Computed properties of TaNbV2S6 (R3)

This crystal was derived from TaNbV2O6 (R3) by replacing O by S.

How was it computed?
The geometry is from PBEsol (VASP, 520 eV cutoff) under symmetry constraints.

Computing times, on virtual CPUs of a shared Intel Xeon server
Method | k-points | One run
PBEsol (VASP) | 6×6×6 | not given
r2SCAN (GPAW) | 6×6×6 | 6.4 min on 8 CPUs
v2-sregTM (VASP) | 6×6×6 | not given
PBEsol+DMFT (w2dynamics) | 8×8×8 | not given
One run is the wall time to compute the 10-atom cell from scratch, at fixed geometry with those k-points, plus any analysis of its bands, orbitals and charges, which differs between methods. DMFT's k-points and times are for primitive cells, which can have fewer atoms, and one run covers its bands and all the iterations of its loop.

The formation energy's elemental references include the S8 molecule. The density of states is a broadened average over interpolated bands, and can be 20% or more from the value at the Fermi level itself.

Where are the atoms?
The crystal is trigonal (R3). Its primitive cell in JSON:
{"lattice_angstrom": [[2.8656, 1.6545, 5.7733], [-2.8656, 1.6545, 5.7733], [0.0, -3.309, 5.7733]], "species": ["S", "S", "S", "S", "S", "S", "V", "V", "Nb", "Ta"], "fractional": [[0.2597, 0.5821, 0.9456], [0.5821, 0.9456, 0.2597], [0.9456, 0.2597, 0.5821], [0.0804, 0.7607, 0.4447], [0.7607, 0.4447, 0.0804], [0.4447, 0.0804, 0.7607], [0.6765, 0.6765, 0.6765], [0.1771, 0.1771, 0.1771], [0.5112, 0.5112, 0.5112], [0.0112, 0.0112, 0.0112]]}

What does the calculation predict?
Property | PBEsol
Formation energy (eV/atom) | −1.021
Volume per atom (Å³) | 16.42
Density of states at E_F (states/eV per atom) | 0.50

It has no band gap in PBEsol. Dynamical mean-field theory (PBEsol+DMFT in w2dynamics; U = 3.1 eV and J = 0.48 eV on Nb d; U = 5.8 eV and J = 0.64 eV on V d; a static U of 3 eV on S p) describes the paramagnet at 600 K. Such results depend on U and J, and some true Mott insulators stay metals. The paramagnet is a bad metal, in which d electrons of V scatter too strongly to form quasiparticles, so it has no mass enhancement. It has unscreened d moments of up to 1.5 μB.